Crystal record: Hf8Ir2AgAu (I4/mmm)

This crystal was derived from Ti4IrAu (P4/mmm) by replacing Ti by Hf, then replacing 50% of the Au by Ag in an ordered pattern.

Method
The geometry is from r2SCAN (our DFT code, 500 eV cutoff) under symmetry constraints. Values from the hybrid HSE06 (our DFT code) and PBEsol (our DFT code) follow a separate relaxation.

Computing times, on virtual CPUs of a shared AMD EPYC server
Method | k-points | One run
r2SCAN (our DFT code) | 6×6×6 | 2.1 min on 1 CPU
r2SCAN (VASP) | 6×6×6 | not given
PBEsol (our DFT code) | 6×6×6 | 88 s on 1 CPU
mBEEF (VASP) | 6×6×6 | not given
r2SCAN+SOC (our DFT code) | 6×6×6 | 10 min on 12 CPUs
HSEsol (our DFT code) | 6×6×6 | 55 s on 16 CPUs
HSE06 (our DFT code) | 6×6×6 | 81 s on 16 CPUs
One run is the wall time to compute the 12-atom cell from scratch, at fixed geometry with those k-points, plus any analysis of its bands, orbitals and charges, which differs between methods.

HSE06 tends to make a metal's bands too wide and its moments too large, so a GGA is often nearer to measurement. The density of states is a broadened average over interpolated bands, and can be 20% or more from the value at the Fermi level itself.

Structure
The crystal is tetragonal (I4/mmm). Its primitive cell in POSCAR format:
Hf8Ir2AgAu
1.0
0 0 4.5808
0 -4.5808 0
11.2 2.2904 -2.2904
Hf Ir Ag Au
8 2 1 1
Direct
0.1649 0.1649 0.3298
0.6649 0.6649 0.3298
0.3351 0.3351 0.6702
0.8351 0.8351 0.6702
0.0742 0.5742 0.1485
0.5737 0.0737 0.1474
0.4258 0.9258 0.8515
0.9263 0.4263 0.8526
0 0 0
0.5 0.5 0
0.25 0.75 0.5
0.75 0.25 0.5

Properties
Property | Method and value
Formation energy (eV/atom) | r2SCAN gives −0.496, HSE06 gives −0.508, PBEsol gives −0.463
Volume per atom (Å³) | r2SCAN gives 19.59, HSE06 gives 19.74, PBEsol gives 19.14
Bulk modulus (GPa) | PBEsol gives 153
Density of states within 0.4 eV of E_F (states/eV per atom) | r2SCAN gives 0.53, HSE06 gives 0.41, PBEsol gives 0.60
Shear modulus (GPa) | PBEsol gives 60
Debye temperature from elasticity (K) | PBEsol gives 247

It has no band gap in r2SCAN. It has none in HSEsol or HSE06 either.

Stability
At 0 K, r2SCAN finds no imaginary vibration at the zone centre.